Relaxed structures: Ag2GeS3

Biaxial strain was applied to Ag2GeS3 in the (001) plane. Positive strain is tensile. The atoms and the rest of the lattice relaxed, so that the only stress is the imposed one.

Ag2GeS3 (Cc), relaxed in PBEsol (GPAW):
{"group": "Cc", "cell": {"a": 6.702, "b": 12.103, "c": 6.663, "beta": 106.81}, "sites": [["Ag", "4a", 0.0063, 0.0924, 0.0067], ["Ag", "4a", 0.4867, 0.2397, 0.9924], ["Ge", "4a", 0.0301, 0.418, 0.0264], ["S", "4a", 0.3723, 0.4162, 0.1134], ["S", "4a", 0.3797, 0.2305, 0.6065], ["S", "4a", 0.3973, 0.0695, 0.1593]]}

Ag2GeS3 (Cc), -3% biaxial strain in the (001) plane, relaxed in PBEsol (GPAW):
{"group": "Cc", "cell": {"a": 6.5, "b": 11.739, "c": 6.84, "beta": 105.8}, "sites": [["Ag", "4a", 0.0123, 0.0934, 0.9943], ["Ag", "4a", 0.4673, 0.2342, 0.9744], ["Ge", "4a", 0.034, 0.4184, 0.0341], ["S", "4a", 0.3717, 0.2328, 0.607], ["S", "4a", 0.3835, 0.4154, 0.1187], ["S", "4a", 0.4035, 0.0698, 0.1764]]}

Ag2GeS3 (Cc), -3% biaxial strain in the (001) plane, relaxed in r2SCAN (VASP):
{"group": "Cc", "cell": {"a": 6.529, "b": 11.987, "c": 6.812, "beta": 104.34}, "sites": [["Ag", "4a", 0.0331, 0.2677, 0.5209], ["Ag", "4a", 0.4876, 0.4031, 0.5087], ["Ge", "4a", 0.4646, 0.0809, 0.4645], ["S", "4a", 0.0951, 0.434, 0.3181], ["S", "4a", 0.1227, 0.0831, 0.3894], ["S", "4a", 0.1245, 0.2714, 0.8936]]}

Ag2GeS3 (Cc), -1.5% biaxial strain in the (001) plane, relaxed in PBEsol (GPAW):
{"group": "Cc", "cell": {"a": 6.601, "b": 11.92, "c": 6.751, "beta": 106.34}, "sites": [["Ag", "4a", 0.0205, 0.2632, 0.515], ["Ag", "4a", 0.4925, 0.4071, 0.5003], ["Ge", "4a", 0.4683, 0.0818, 0.4705], ["S", "4a", 0.1008, 0.4306, 0.3329], ["S", "4a", 0.1226, 0.0842, 0.3846], ["S", "4a", 0.1229, 0.2684, 0.8919]]}

Ag2GeS3 (Cc), -1.5% biaxial strain in the (001) plane, relaxed in r2SCAN (VASP):
{"group": "Cc", "cell": {"a": 6.63, "b": 12.173, "c": 6.722, "beta": 104.91}, "sites": [["Ag", "4a", 0.0233, 0.2636, 0.5117], ["Ag", "4a", 0.491, 0.4027, 0.5011], ["Ge", "4a", 0.4665, 0.0808, 0.4696], ["S", "4a", 0.0976, 0.4339, 0.3276], ["S", "4a", 0.1211, 0.2734, 0.894], ["S", "4a", 0.1282, 0.0819, 0.3914]]}

Ag2GeS3 (Cc), +1.5% biaxial strain in the (001) plane, relaxed in PBEsol (GPAW):
{"group": "Cc", "cell": {"a": 6.802, "b": 12.283, "c": 6.58, "beta": 107.28}, "sites": [["Ag", "4a", 0.006, 0.0925, 0.0121], ["Ag", "4a", 0.4929, 0.2428, 0.9996], ["Ge", "4a", 0.0287, 0.4179, 0.0245], ["S", "4a", 0.3675, 0.417, 0.1107], ["S", "4a", 0.3818, 0.2294, 0.6051], ["S", "4a", 0.3956, 0.0698, 0.1528]]}

Ag2GeS3 (Cc), +1.5% biaxial strain in the (001) plane, relaxed in r2SCAN (VASP):
{"group": "Cc", "cell": {"a": 6.832, "b": 12.543, "c": 6.556, "beta": 106.02}, "sites": [["Ag", "4a", 0.0064, 0.0971, 0.0161], ["Ag", "4a", 0.4895, 0.2451, 0.9993], ["Ge", "4a", 0.0308, 0.4197, 0.0239], ["S", "4a", 0.3625, 0.4194, 0.1078], ["S", "4a", 0.3826, 0.2232, 0.6011], ["S", "4a", 0.4007, 0.0672, 0.1565]]}

Ag2GeS3 (Cc), +3% biaxial strain in the (001) plane, relaxed in PBEsol (GPAW):
{"group": "Cc", "cell": {"a": 6.902, "b": 12.465, "c": 6.5, "beta": 107.76}, "sites": [["Ag", "4a", 0.0079, 0.0924, 0.019], ["Ag", "4a", 0.4954, 0.2466, 0.0026], ["Ge", "4a", 0.0279, 0.4179, 0.0237], ["S", "4a", 0.3637, 0.4178, 0.1104], ["S", "4a", 0.382, 0.2283, 0.6014], ["S", "4a", 0.3956, 0.0703, 0.1477]]}

Ag2GeS3 (Cc), +3% biaxial strain in the (001) plane, relaxed in r2SCAN (VASP):
{"group": "Cc", "cell": {"a": 6.932, "b": 12.729, "c": 6.481, "beta": 106.61}, "sites": [["Ag", "4a", 0.008, 0.0972, 0.0266], ["Ag", "4a", 0.4918, 0.2519, 0.9985], ["Ge", "4a", 0.0299, 0.4204, 0.0225], ["S", "4a", 0.3587, 0.4207, 0.1107], ["S", "4a", 0.3825, 0.2213, 0.5962], ["S", "4a", 0.4015, 0.068, 0.1503]]}

Ag2GeS3 (Cc), +3% biaxial strain in the (001) plane, other dimensions held, relaxed in PBEsol (GPAW):
{"group": "Cc", "cell": {"a": 6.903, "b": 12.465, "c": 6.679, "beta": 107.29}, "sites": [["Ag", "4a", 0.002, 0.0918, 0.0118], ["Ag", "4a", 0.4964, 0.2458, 0.9985], ["Ge", "4a", 0.0275, 0.4185, 0.0233], ["S", "4a", 0.3641, 0.4171, 0.1119], ["S", "4a", 0.3852, 0.2282, 0.6065], ["S", "4a", 0.3972, 0.0703, 0.1528]]}

Ag2GeS3 (Cc), +3% biaxial strain in the (001) plane, other dimensions held, relaxed in r2SCAN (VASP):
{"group": "Cc", "cell": {"a": 6.933, "b": 12.729, "c": 6.652, "beta": 105.95}, "sites": [["Ag", "4a", 0.4942, 0.2495, 0.996], ["Ag", "4a", 0.4997, 0.4034, 0.516], ["Ge", "4a", 0.0302, 0.4209, 0.0234], ["S", "4a", 0.3592, 0.4197, 0.1092], ["S", "4a", 0.3861, 0.2215, 0.6022], ["S", "4a", 0.403, 0.0673, 0.1579]]}
